Computed properties of ZrMo3Fe3Sn6 (Cmm2)

ZrMo3Fe3Sn6 was built from ZrMo3Fe3Ge6 (Cmm2; itself made from ZrMn6Ge6 by substitution) by replacing Ge by Sn.

How was it computed?
Our DFT code relaxed the cell in PBE, with our DFT code's soft PAW datasets, plane waves to 420 eV, Gaussian smearing of 0.1 eV. That geometry also served for rSCAN (VASP). A copy was also relaxed with the machine-learned potential PET-OMat-S.

Computing times, on virtual CPUs of a shared Intel Xeon (Granite Rapids) server
Method | k-points | One run
PBE (our DFT code) | 7×7×4 | 2.5 min on 8 CPUs
rSCAN (VASP) | 7×7×4 | not given
PET-OMat-S | n/a | under 1 s on 1 CPU
One run is the wall time to compute the 13-atom cell from scratch, at fixed geometry with those k-points, plus any analysis of its bands, orbitals and charges, which differs between methods.

Bulk ZrMo3Fe3Sn6 was computed with parallel spins. At its relaxed geometry under PBE, the lower of two antiparallel starts ends within 15 meV per magnetic atom, so the true order is left open.

Where are the atoms?
The crystal is orthorhombic (Cmm2). Its primitive cell in extended XYZ format, in Å:
13
Lattice="-4.8068 -2.7228 0 4.8068 -2.7228 0 0 0 9.198" pbc="T T T"
Fe 2.403 -1.361 6.892
Fe -2.403 -1.361 6.892
Fe 0 -2.723 2.354
Sn 0 0 7.58
Sn 0 0 1.482
Sn 1.587 -2.723 4.662
Sn -1.587 -2.723 4.662
Sn 1.59 -2.723 9.183
Sn -1.59 -2.723 9.183
Zr 0 0 4.498
Mo 0 -2.723 6.887
Mo 2.403 -1.361 2.355
Mo -2.403 -1.361 2.355

What is known of its stability?
At 0 K, PET-OMat-S finds no imaginary vibration in a supercell of 52 atoms.

What does the calculation predict?
Property | Method and value
Formation energy (eV/atom) | PBE gives −0.020, PET-OMat-S gives −0.018
Spin moment per atom (μB) | PBE gives 0.59, rSCAN gives 0.64
Volume per atom (Å³) | PBE gives 18.52, PET-OMat-S gives 18.40
Bulk modulus (GPa) | PET-OMat-S gives 120

It has no band gap in PBE, and the states at the Fermi level are mainly Fe d and Mo d.